Relaxed structures: Cu9ZnGa2

One point defect at a time was put into Cu9ZnGa2: Cu vacancy (site 2 of 4); Zn-on-Cu antisite (site 3 of 4); Zn vacancy. The perfect cell has 48 atoms. Its lattice was held, and the atoms relaxed.

Cu9ZnGa2 (P4/mmm), relaxed in r2SCAN:
{"group": "P4/mmm", "cell": {"a": 3.633, "c": 10.974}, "sites": [["Cu", "1a", 0, 0, 0], ["Cu", "2e", 0, 0.5, 0.5], ["Cu", "2g", 0, 0, 0.3332], ["Cu", "4i", 0, 0.5, 0.1661], ["Ga", "2h", 0.5, 0.5, 0.3327], ["Zn", "1c", 0.5, 0.5, 0]]}

Cu9ZnGa2 (P4/mmm), relaxed in PBEsol:
{"group": "P4/mmm", "cell": {"a": 3.619, "c": 10.935}, "sites": [["Cu", "1a", 0, 0, 0], ["Cu", "2e", 0, 0.5, 0.5], ["Cu", "2g", 0, 0, 0.3331], ["Cu", "4i", 0, 0.5, 0.166], ["Ga", "2h", 0.5, 0.5, 0.3326], ["Zn", "1c", 0.5, 0.5, 0]]}

A neutral Cu vacancy (site 2 of 4) in Cu9ZnGa2 (P4/mmm), 48-atom cell, relaxed in r2SCAN:
{"group": "Immm", "cell": {"a": 7.265, "b": 7.265, "c": 21.948}, "sites": [["Cu", "2b", 0, 0.5, 0.5], ["Cu", "2c", 0, 0, 0.5], ["Cu", "2d", 0, 0.5, 0], ["Cu", "4i", 0, 0, 0.1655], ["Cu", "4i", 0, 0, 0.3336], ["Cu", "4j", 0, 0.5, 0.1665], ["Cu", "4j", 0, 0.5, 0.3321], ["Cu", "8m", 0.2488, 0, 0.2501], ["Cu", "8m", 0.249, 0.5, 0.0831], ["Cu", "8m", 0.2499, 0.5, 0.4171], ["Cu", "8n", 0.2485, 0.2477, 0], ["Cu", "16o", 0.2497, 0.25, 0.1665], ["Ga", "8l", 0, 0.2443, 0.0813], ["Ga", "8l", 0, 0.251, 0.4168], ["Zn", "8l", 0, 0.2496, 0.2496]]}

A neutral Cu vacancy (site 2 of 4) in Cu9ZnGa2 (P4/mmm), 48-atom cell, relaxed in PBEsol:
{"group": "Immm", "cell": {"a": 7.239, "b": 7.239, "c": 21.87}, "sites": [["Cu", "2b", 0, 0.5, 0.5], ["Cu", "2c", 0, 0, 0.5], ["Cu", "2d", 0, 0.5, 0], ["Cu", "4i", 0, 0, 0.1656], ["Cu", "4i", 0, 0, 0.3335], ["Cu", "4j", 0, 0.5, 0.1664], ["Cu", "4j", 0, 0.5, 0.3321], ["Cu", "8m", 0.2487, 0.5, 0.0831], ["Cu", "8m", 0.2489, 0, 0.2501], ["Cu", "8m", 0.2495, 0.5, 0.4171], ["Cu", "8n", 0.2488, 0.2477, 0], ["Cu", "16o", 0.2495, 0.25, 0.1665], ["Ga", "8l", 0, 0.2435, 0.0811], ["Ga", "8l", 0, 0.2507, 0.4166], ["Zn", "8l", 0, 0.2496, 0.2497]]}

A neutral Zn-on-Cu antisite (site 3 of 4) in Cu9ZnGa2 (P4/mmm), 48-atom cell, relaxed in r2SCAN:
{"group": "I4mm", "cell": {"a": 7.265, "c": 21.948}, "sites": [["Cu", "2a", 0, 0, 0.3334], ["Cu", "2a", 0, 0, 0.4994], ["Cu", "2a", 0, 0, 0.6667], ["Cu", "2a", 0, 0, 0.8339], ["Cu", "2a", 0, 0, 0], ["Cu", "4b", 0, 0.5, 0.1665], ["Cu", "4b", 0, 0.5, 0.3339], ["Cu", "4b", 0, 0.5, 0.4995], ["Cu", "8d", 0, 0.2497, 0.917], ["Cu", "8d", 0, 0.2498, 0.5823], ["Cu", "8d", 0, 0.2499, 0.4171], ["Cu", "8d", 0, 0.2501, 0.7507], ["Cu", "8d", 0, 0.2511, 0.2499], ["Cu", "8d", 0, 0.2512, 0.0832], ["Ga", "8c", 0.2448, 0.2448, 0.6662], ["Ga", "8c", 0.2496, 0.2496, 0.3339], ["Zn", "2a", 0, 0, 0.1665], ["Zn", "8c", 0.2496, 0.2496, 0.9999]]}

A neutral Zn-on-Cu antisite (site 3 of 4) in Cu9ZnGa2 (P4/mmm), 48-atom cell, relaxed in PBEsol:
{"group": "I4mm", "cell": {"a": 7.239, "c": 21.87}, "sites": [["Cu", "2a", 0, 0, 0], ["Cu", "2a", 0, 0, 0.3334], ["Cu", "2a", 0, 0, 0.4994], ["Cu", "2a", 0, 0, 0.6666], ["Cu", "2a", 0, 0, 0.8339], ["Cu", "4b", 0, 0.5, 0.1665], ["Cu", "4b", 0, 0.5, 0.334], ["Cu", "4b", 0, 0.5, 0.4995], ["Cu", "8d", 0, 0.2497, 0.917], ["Cu", "8d", 0, 0.2498, 0.5823], ["Cu", "8d", 0, 0.2499, 0.4171], ["Cu", "8d", 0, 0.2501, 0.7507], ["Cu", "8d", 0, 0.2511, 0.2499], ["Cu", "8d", 0, 0.2512, 0.0831], ["Ga", "8c", 0.2448, 0.2448, 0.6661], ["Ga", "8c", 0.2496, 0.2496, 0.334], ["Zn", "2a", 0, 0, 0.1664], ["Zn", "8c", 0.2496, 0.2496, 0.9999]]}

A neutral Zn vacancy in Cu9ZnGa2 (P4/mmm), 48-atom cell, relaxed in r2SCAN:
{"group": "I4/mmm", "cell": {"a": 7.265, "c": 21.948}, "sites": [["Cu", "8h", 0.2463, 0.2463, 0], ["Cu", "16m", 0.2497, 0.2497, 0.1656], ["Cu", "16n", 0, 0.2466, 0.0813], ["Cu", "16n", 0, 0.2497, 0.2499], ["Cu", "16n", 0, 0.2506, 0.4175], ["Ga", "4e", 0, 0, 0.1651], ["Ga", "4e", 0, 0, 0.3339], ["Ga", "8g", 0, 0.5, 0.1659], ["Zn", "2b", 0, 0, 0.5], ["Zn", "4c", 0, 0.5, 0]]}

A neutral Zn vacancy in Cu9ZnGa2 (P4/mmm), 48-atom cell, relaxed in PBEsol:
{"group": "I4/mmm", "cell": {"a": 7.239, "c": 21.87}, "sites": [["Cu", "8h", 0.2463, 0.2463, 0.5], ["Cu", "16m", 0.2497, 0.2497, 0.3344], ["Cu", "16n", 0, 0.2464, 0.4188], ["Cu", "16n", 0, 0.2498, 0.2501], ["Cu", "16n", 0, 0.2506, 0.0824], ["Ga", "4e", 0, 0, 0.1661], ["Ga", "4e", 0, 0, 0.3349], ["Ga", "8g", 0, 0.5, 0.1658], ["Zn", "2a", 0, 0, 0], ["Zn", "4c", 0, 0.5, 0]]}
